Relaxed structures: Si5GeN8

In Si5GeN8, one N atom in 24 (site 7 of 8) was replaced by C or O. All runs used one cell of 42 atoms, in which the atoms and the lattice relaxed.

C substituting for N (site 7 of 8) in Si5GeN8 (Pm), 1 in 24, spin-polarized, relaxed in PBE (GPAW):
42
Lattice="7.7632 0.0262 0 -3.8589 6.7418 0 0 0 8.9313" pbc="T T T"
Si 5.224 1.176 0.744
Si 2.228 1.622 0.744
C -1.049 2.225 0.744
N 3.845 2.257 0.744
Si 4.078 3.988 0.744
N 2.499 4.763 0.744
N -1.472 6.635 0.744
N 5.295 0.213 2.243
N 1.432 2.066 2.25
N 4.895 4.449 2.228
Si 1.664 5.205 2.24
Ge -1.407 5.581 2.235
Si -0.188 2.747 2.28
N 0.075 4.478 2.262
Si 5.314 1.193 3.725
Si 2.278 1.616 3.727
N -1.013 2.206 3.75
N 3.906 2.251 3.723
Si 4.097 3.988 3.724
N 2.516 4.756 3.721
N -1.468 6.631 3.725
N 5.329 0.218 5.21
N 1.447 2.073 5.21
Si -0.186 2.724 5.21
N 0.084 4.457 5.21
N 4.896 4.46 5.21
Si 1.672 5.201 5.21
Ge -1.396 5.571 5.21
Si 5.314 1.193 6.695
Si 2.278 1.616 6.693
N -1.013 2.206 6.67
N 3.906 2.251 6.696
Si 4.097 3.988 6.696
N 2.516 4.756 6.699
N -1.468 6.631 6.695
Si -0.188 2.747 8.139
N 5.295 0.213 8.177
N 1.432 2.066 8.17
N 4.895 4.449 8.192
N 0.075 4.478 8.157
Si 1.664 5.205 8.18
Ge -1.407 5.581 8.185
